Relaxed structures: In

Films of In with (110) faces were cut to different thicknesses. Each has the bulk's composition, and bare surfaces. The in-plane lattice was held at the bulk's, and all atoms relaxed.

The (110) surface of In (Im-3m), 16.2 Å film, relaxed in PBE (GPAW):
6
Lattice="3.2864 0 0 -1.0955 3.0985 0 0 0 26.5099" pbc="T T F"
In 1.095 1.549 6.503
In 0 0 9.218
In 1.095 1.549 11.899
In 0 0 14.611
In 1.095 1.549 17.291
In 0 0 20.007
